Relaxed structures: HgTe

Films of HgTe with (100) faces were cut to different thicknesses. Each has the bulk's composition, and bare surfaces. The in-plane lattice was held at the bulk's, and all atoms relaxed.

HgTe (I-4m2), relaxed in PBEsol (Quantum ESPRESSO):
{"group": "I-4m2", "cell": {"a": 5.873, "c": 3.081}, "sites": [["Hg", "2d", 0, 0.5, 0.75], ["Te", "2a", 0, 0, 0]]}

The (100) surface of HgTe (I-4m2), 5.9 Å film, relaxed in PBEsol (Quantum ESPRESSO):
4
Lattice="5.8726 0 0 0 3.0814 0 0 0 15.9423" pbc="T T F"
Te 2.936 1.154 6.279
Hg 0 1.157 6.738
Hg 2.936 2.698 9.204
Te 0 2.695 9.663

The (100) surface of HgTe (I-4m2), 8.8 Å film, relaxed in PBEsol (Quantum ESPRESSO):
6
Lattice="5.8726 0 0 0 3.0814 0 0 0 18.8847" pbc="T T F"
Te 2.936 1.369 6.344
Hg 0 1.394 6.49
Hg 2.936 1.865 9.442
Te 0 2.623 9.442
Hg 0 1.394 12.395
Te 2.936 1.369 12.541

The (100) surface of HgTe (I-4m2), 11.8 Å film, relaxed in PBEsol (Quantum ESPRESSO):
8
Lattice="5.8726 0 0 0 3.0814 0 0 0 21.827" pbc="T T F"
Te 2.936 1.509 6.308
Hg 0 1.547 6.539
Hg 2.936 1.9 9.306
Te 0 2.747 9.515
Te 2.936 1.206 12.312
Hg 0 0.36 12.521
Hg 2.936 0.006 15.288
Te 0 3.05 15.519

The (100) surface of HgTe (I-4m2), 14.7 Å film, relaxed in PBEsol (Quantum ESPRESSO):
10
Lattice="5.8726 0 0 0 3.0814 0 0 0 24.7694" pbc="T T F"
Te 2.936 1.577 6.311
Hg 0 1.563 6.478
Hg 2.936 2.085 9.336
Te 0 2.835 9.477
Hg 0 0.276 12.385
Te 2.936 1.322 12.385
Te 0 2.835 15.292
Hg 2.936 2.085 15.433
Hg 0 1.563 18.291
Te 2.936 1.577 18.458
